Relaxed structures: Cu2CdSnS4

In Cu2CdSnS4, one Cd atom in 4 was replaced by Cr, As or Se. All runs used one cell of 32 atoms, in which the atoms and the lattice relaxed.

Cr substituting for Cd in Cu2CdSnS4 (I-42m), 1 in 4, spin-polarized, relaxed in r2SCAN (VASP):
{"group": "I-4m2", "cell": {"a": 7.904, "c": 21.46}, "sites": [["Cd", "2b", 0, 0, 0.5], ["Cd", "2c", 0, 0.5, 0.25], ["Cd", "2d", 0, 0.5, 0.75], ["Cr", "2a", 0, 0, 0], ["Cu", "16j", 0.2435, 0.2483, 0.1231], ["S", "8i", 0, 0.2389, 0.8194], ["S", "8i", 0, 0.2446, 0.322], ["S", "8i", 0, 0.2496, 0.0642], ["S", "8i", 0, 0.2583, 0.5709], ["Sn", "4e", 0, 0, 0.2522], ["Sn", "4f", 0, 0.5, 0.5012]]}

Cr substituting for Cd in Cu2CdSnS4 (I-42m), 1 in 4, spin-polarized, relaxed in PBEsol (VASP):
{"group": "I-4m2", "cell": {"a": 7.796, "c": 21.535}, "sites": [["Cd", "2b", 0, 0, 0.5], ["Cd", "2c", 0, 0.5, 0.25], ["Cd", "2d", 0, 0.5, 0.75], ["Cr", "2a", 0, 0, 0], ["Cu", "16j", 0.2439, 0.247, 0.1232], ["S", "8i", 0, 0.2398, 0.0653], ["S", "8i", 0, 0.2411, 0.8198], ["S", "8i", 0, 0.2477, 0.3234], ["S", "8i", 0, 0.257, 0.5711], ["Sn", "4e", 0, 0, 0.2529], ["Sn", "4f", 0, 0.5, 0.0002]]}

As substituting for Cd in Cu2CdSnS4 (I-42m), 1 in 4, spin-polarized, relaxed in r2SCAN (VASP):
{"group": "I-4m2", "cell": {"a": 7.986, "c": 21.397}, "sites": [["As", "2a", 0, 0, 0], ["Cd", "2b", 0, 0, 0.5], ["Cd", "2c", 0, 0.5, 0.25], ["Cd", "2d", 0, 0.5, 0.75], ["Cu", "16j", 0.2468, 0.2474, 0.8755], ["S", "8i", 0, 0.2396, 0.819], ["S", "8i", 0, 0.2441, 0.3217], ["S", "8i", 0, 0.2543, 0.0689], ["S", "8i", 0, 0.2582, 0.5708], ["Sn", "4e", 0, 0, 0.2522], ["Sn", "4f", 0, 0.5, 0.5006]]}

As substituting for Cd in Cu2CdSnS4 (I-42m), 1 in 4, spin-polarized, relaxed in PBEsol (VASP):
{"group": "I-4m2", "cell": {"a": 7.896, "c": 21.428}, "sites": [["As", "2a", 0, 0, 0], ["Cd", "2b", 0, 0, 0.5], ["Cd", "2c", 0, 0.5, 0.25], ["Cd", "2d", 0, 0.5, 0.75], ["Cu", "16j", 0.2469, 0.2484, 0.8751], ["S", "8i", 0, 0.2419, 0.8196], ["S", "8i", 0, 0.2468, 0.3225], ["S", "8i", 0, 0.2514, 0.0706], ["S", "8i", 0, 0.2559, 0.5715], ["Sn", "4e", 0, 0, 0.2523], ["Sn", "4f", 0, 0.5, 0.5003]]}

Se substituting for Cd in Cu2CdSnS4 (I-42m), 1 in 4, relaxed in r2SCAN (VASP):
32
Lattice="5.6086 5.6086 0 -5.6171 5.6171 -0.0665 0.0618 5.5468 10.8177" pbc="T T T"
Se 0.442 10.768 0.295
S -1.457 4.141 1.455
S -4.05 7.105 1.514
S 1.459 7.058 1.455
S -1.504 9.65 1.514
Cu 0.023 2.787 2.635
Cu 2.814 5.577 2.635
Cu -2.763 5.584 2.719
Cu 0.017 8.363 2.719
S 4.237 6.972 3.847
S 1.375 4.226 3.864
S -1.317 6.917 3.906
S 1.325 9.884 3.866
Cd -2.801 8.402 5.347
Sn -0.052 11.261 5.34
Sn 0.033 5.568 5.405
Cd 2.785 8.424 5.366
S 1.368 6.952 6.896
S 4.257 9.841 6.896
S -1.361 9.867 6.858
S 1.342 12.571 6.858
Cu -2.823 11.212 8.037
Cu -0.003 14.032 8.037
Cu -0.024 8.409 8.063
Cu 2.8 11.233 8.063
S -1.426 7.027 9.177
S 1.45 9.759 9.224
S -1.439 12.649 9.246
S -4.111 9.712 9.256
Sn -2.677 8.278 10.732
Sn 2.79 8.419 10.754
Cd 0.012 11.197 10.781

Se substituting for Cd in Cu2CdSnS4 (I-42m), 1 in 4, relaxed in PBEsol (VASP):
32
Lattice="5.5509 5.5509 0 -5.5583 5.5583 -0.0716 0.0667 5.4841 10.7896" pbc="T T T"
Se 0.433 10.661 0.314
S -1.427 4.106 1.46
S -4.012 7.005 1.528
S 1.437 6.97 1.46
S -1.462 9.555 1.528
Cu 0.015 2.755 2.628
Cu 2.788 5.528 2.628
Cu -2.72 5.518 2.713
Cu 0.025 8.263 2.713
S 1.378 4.165 3.822
S 4.182 6.912 3.821
S 1.325 9.769 3.829
S -1.311 6.854 3.881
Cd -2.775 8.318 5.326
Sn -0.049 11.142 5.324
Sn 0.041 5.502 5.388
Cd 2.756 8.338 5.35
S 1.366 6.891 6.892
S -1.356 9.745 6.855
S 4.203 9.728 6.892
S 1.349 12.449 6.855
Cu -0.033 8.311 8.041
Cu -2.786 11.1 8.014
Cu 2.783 11.127 8.041
Cu -0.006 13.88 8.014
S -1.37 6.913 9.177
S -4.07 9.613 9.18
S 1.424 9.669 9.162
S -1.413 12.507 9.205
Sn -2.661 8.204 10.689
Sn 2.753 8.341 10.725
Cd 0.017 11.077 10.742
